Relaxed structures: TiNbRu4Al2

Films of TiNbRu4Al2 with (10-10) faces were cut to different thicknesses. Each has the bulk's composition, and bare surfaces. Indices refer to the conventional cell of the ordered crystal (R-3m). On the cubic axes of the simpler crystal in which Ti and Nb aren't told apart, (10-10) is of the type {211}. The in-plane lattice was held at the bulk's, and all atoms relaxed.

The (10-10) surface of TiNbRu4Al2 (R-3m), 3.7 Å film, relaxed in PBEsol:
24
Lattice="4.2969 0 0 0 21.0441 0 0 0 15.481" pbc="T T F"
Al 2.148 1.845 6.426
Al 2.148 12.314 6.474
Nb 2.148 7.015 6.631
Ru 2.148 14.905 6.633
Ti 2.148 17.494 6.584
Ru 2.148 4.425 6.685
Ru 2.148 20.389 6.657
Ru 2.148 9.827 6.802
Al 0 19.288 7.643
Ti 0 3.507 7.741
Ru 0 6.109 7.715
Nb 0 14.029 7.741
Ru 0 16.639 7.724
Ru 0 0.905 7.766
Al 0 8.771 7.838
Ru 0 11.42 7.757
Ru 2.148 18.232 8.679
Ru 2.148 2.589 8.796
Ru 2.148 7.67 8.824
Ru 2.148 13.154 8.848
Nb 2.148 -0.001 8.85
Ti 2.148 10.565 8.897
Al 2.148 15.745 9.007
Al 2.148 5.17 9.055

The (10-10) surface of TiNbRu4Al2 (R-3m), 5.0 Å film, relaxed in PBEsol:
32
Lattice="4.2969 0 0 0 21.0441 0 0 0 16.7215" pbc="T T F"
Al 2.148 12.34 6.525
Al 2.148 1.911 6.649
Nb 2.148 7.101 6.619
Ru 2.148 9.748 6.622
Ru 2.148 14.993 6.643
Ru 2.148 4.599 6.688
Ti 2.148 17.654 6.708
Ru 2.148 20.383 6.71
Al 0 8.805 7.598
Ru 0 11.369 7.632
Ru 0 0.942 7.731
Ru 0 6.182 7.737
Nb 0 14.003 7.659
Ru 0 16.747 7.743
Al 0 19.377 7.676
Ti 0 3.495 7.828
Ti 2.148 10.534 8.894
Ru 2.148 7.848 8.984
Ru 2.148 13.088 8.99
Al 2.148 15.696 9.045
Ru 2.148 18.327 8.978
Nb 2.148 0.027 9.063
Ru 2.148 2.66 9.09
Al 2.148 5.224 9.123
Ru 0 9.431 10.034
Ru 0 14.691 10.011
Ti 0 17.42 10.013
Ru 0 4.282 10.099
Nb 0 6.929 10.102
Al 0 12.118 10.072
Ru 0 20.081 10.079
Al 0 1.69 10.197

The (10-10) surface of TiNbRu4Al2 (R-3m), 6.2 Å film, relaxed in PBEsol:
40
Lattice="4.2969 0 0 0 21.0441 0 0 0 17.962" pbc="T T F"
Al 2.148 1.869 6.548
Al 2.148 12.272 6.455
Ru 2.148 14.888 6.607
Ru 2.148 20.309 6.643
Nb 2.148 7.145 6.677
Ru 2.148 9.694 6.702
Ti 2.148 17.689 6.661
Ru 2.148 4.49 6.76
Nb 0 13.984 7.578
Ru 0 0.951 7.711
Ru 0 11.398 7.688
Ru 0 16.724 7.675
Al 0 19.356 7.679
Ti 0 3.493 7.793
Ru 0 6.193 7.787
Al 0 8.812 7.762
Ru 2.148 13.149 8.949
Al 2.148 15.786 8.889
Ru 2.148 18.395 8.923
Nb 2.148 0 8.981
Ru 2.148 2.649 9.039
Ru 2.148 7.895 9.013
Ti 2.148 10.522 8.981
Al 2.148 5.258 9.073
Al 0 12.232 10.2
Ru 0 14.852 10.175
Ti 0 17.551 10.169
Al 0 1.688 10.283
Ru 0 4.32 10.287
Ru 0 9.646 10.274
Ru 0 20.093 10.251
Nb 0 7.06 10.384
Ru 2.148 16.554 11.202
Ru 2.148 0.735 11.319
Ti 2.148 3.356 11.301
Ru 2.148 11.35 11.26
Nb 2.148 13.899 11.285
Ru 2.148 6.156 11.355
Al 2.148 19.175 11.414
Al 2.148 8.772 11.507
